Crystal record: MgCd4ZnSe5S (Pm)

This crystal was derived from MgCd4ZnSe6 (Pm; itself made from CdSe by substitution) by replacing 16.7% of the Se by S in an ordered pattern.

We optimised the atoms and lattice with plane-wave LDA in VASP, keeping the symmetry. We then ran the hybrid HSE06@PBE (GPAW) on the result. For comparison we relaxed it with the machine-learned potential MACE-MPA-0.

Computing times, on virtual CPUs of a shared server
Method | k-points | One run
LDA (VASP) | 4×6×3 | not given
HSE06@PBE (GPAW) | 2×4×2 | 4.1 min on 4 CPUs
MACE-MPA-0 | n/a | under 1 s on 1 CPU
One run is the wall time to compute the 12-atom cell from scratch, at fixed geometry with those k-points, plus any analysis of its bands, orbitals and charges, which differs between methods.

The formation energy's elemental references include the S8 molecule.

data_MgCd4ZnSe5S
_symmetry_space_group_name_H-M 'Pm'
_symmetry_Int_Tables_number 6
_cell_length_a 7.187
_cell_length_b 4.155
_cell_length_c 10.216
_cell_angle_alpha 90
_cell_angle_beta 90.24
_cell_angle_gamma 90
loop_
_atom_site_label
_atom_site_fract_x
_atom_site_fract_y
_atom_site_fract_z
Mg1 0.1625 0.5 0.6727
Zn1 0.0102 0 0.0018
S1 0.316 0 0.0797
Se1 0.6656 0 0.413
Se2 0.0083 0 0.7636
Se3 0.8495 0.5 0.0693
Se4 0.1665 0.5 0.4247
Se5 0.4943 0.5 0.7523
Cd1 0.3268 0 0.3249
Cd2 0.6722 0 0.6683
Cd3 0.4911 0.5 0.0065
Cd4 0.837 0.5 0.3231

Band gap (eV): LDA gives 0.80, HSE06@PBE gives 1.87
Formation energy (eV/atom): LDA gives −0.686, MACE-MPA-0 gives −0.745
Volume per atom (Å³): LDA gives 25.42, MACE-MPA-0 gives 27.87
Bulk modulus (GPa): MACE-MPA-0 gives 44

In LDA the gap is direct; the valence edge is mainly Se p; the conduction edge is mainly Cd s and Se s.

At 0 K, MACE-MPA-0 finds no imaginary vibration in a supercell of 24 atoms. Its LDA energy of mixing from MgCd4ZnSe6 and MgCd4ZnS6 in the Pm structure is +8 meV/atom.